Computed properties of CoNi2Pd (I-4m2)

CoNi2Pd was derived from CoNi2Cu (I-4m2; itself made from Ni by substitution) by replacing Cu by Pd.

Method
We optimised the atoms and lattice with plane-wave PBEsol in VASP, keeping the symmetry. For comparison we relaxed it with the machine-learned potential PET-OMat-S.

Computing times, on virtual CPUs of a shared server
Method | k-points | One run
PBEsol (VASP) | 15×15×15 | 3.3 min on 4 CPUs
PET-OMat-S | n/a | under 1 s on 1 CPU
One run is the wall time to compute the 4-atom cell from scratch, at fixed geometry with those k-points, plus any analysis of its bands, orbitals and charges, which differs between methods.

The density of states is a broadened average over interpolated bands, and can be 20% or more from the value at the Fermi level itself. The Fermi velocity is from interpolated bands, which at times puts it 10 to 20% too low. Bulk CoNi2Pd was computed with parallel spins. At its relaxed geometry under PBEsol, the lower of two antiparallel starts ends about 80 meV per magnetic atom higher, and no other order was tried.

Structure
The crystal is tetragonal (I-4m2). Its primitive cell in POSCAR format:
CoNi2Pd
1.0
-1.7878 1.7878 3.6067
1.7878 -1.7878 3.6067
1.7878 1.7878 -3.6067
Co Ni Pd
1 2 1
Direct
0 0 0
0.5 0.5 0
0.25 0.75 0.5
0.75 0.25 0.5

Properties
Formation energy (eV/atom): PBEsol gives 0.045, PET-OMat-S gives 0.041
Spin moment per atom (μB): PBEsol gives 0.84
Volume per atom (Å³): PBEsol gives 11.53, PET-OMat-S gives 12.01
Bulk modulus (GPa): PET-OMat-S gives 172
Density of states at E_F (states/eV per atom): PBEsol gives 1.23
Mean Fermi velocity (10⁵ m/s): PBEsol gives 2.7

It has no band gap in PBEsol, and the states at the Fermi level are mainly Ni d and Co d.

Stability
At 0 K, PET-OMat-S finds no imaginary vibration in a supercell of 32 atoms. In PBEsol it is unstable against its elements.